Cubic CuPdZnGa from first principles

CuPdZnGa was derived from RuPdZnGa (F-43m) by replacing Ru by Cu.

Structure relaxed by r2SCAN in our DFT code. Relaxed separately: PBEsol (our DFT code).

Computing times, on virtual CPUs of a shared AMD EPYC server
Method | k-points | One run
r2SCAN (our DFT code) | 11×11×11 | 33 s on 1 CPU
PBEsol (our DFT code) | 11×11×11 | 26 s on 1 CPU
mBEEF (VASP) | 11×11×11 | not given
r2SCAN+rVV10 (our DFT code) | 11×11×11 | 22 s on 1 CPU
HSE06 (our DFT code) | 9×9×9 | 34 s on 4 CPUs
One run is the wall time to compute the 4-atom cell from scratch, at fixed geometry with those k-points, plus any analysis of its bands, orbitals and charges, which differs between methods.

The plasma energy is the unscreened one, from the bands' slopes on the Fermi surface, which was sampled on a fine grid of its own, and not on the k-mesh. It is not the plasmon's energy, which is shifted by transitions between bands. Among metals that have been measured, Drude fits to optical data mostly come within 10% of such values for simple and noble metals. They are up to about 40% lower for transition metals and their compounds, and lower still for strongly correlated ones. The product ρλ of resistivity and mean free path follows from the Fermi surface alone, which was sampled on a fine grid of its own, and not on the k-mesh. It assumes one mean free path λ for all electrons, and gives neither ρ nor λ by itself. The smaller it is, the less resistivity a thin film's or wire's surfaces add. As a guide to real films it is rough: among metals that have been measured, fits to resistivity against thickness match it for some, and are larger for most, at times tenfold.

data_CuPdZnGa
_symmetry_space_group_name_H-M 'F-43m'
_symmetry_Int_Tables_number 216
_cell_length_a 6.008
_cell_length_b 6.008
_cell_length_c 6.008
_cell_angle_alpha 90
_cell_angle_beta 90
_cell_angle_gamma 90
loop_
_atom_site_label
_atom_site_fract_x
_atom_site_fract_y
_atom_site_fract_z
Zn1 0.25 0.25 0.25
Ga1 0.25 0.25 0.75
Cu1 0 0 0
Pd1 0 0 0.5

Method | Formation energy (eV/atom) | Volume per atom (Å³) | Drude plasma energy (mean over directions), in eV | Resistivity times mean free path, ρλ (mean over directions), in 10⁻¹⁶ Ω m²
r2SCAN | −0.339 | 13.56 | 8.83 | 7.8
PBEsol | −0.348 | 13.39 | 8.65 | 7.7

It has no band gap in r2SCAN. It has none in HSE06 either.

At 0 K, PBEsol finds an imaginary vibration in a supercell of 256 atoms, which may only come from too few k-points.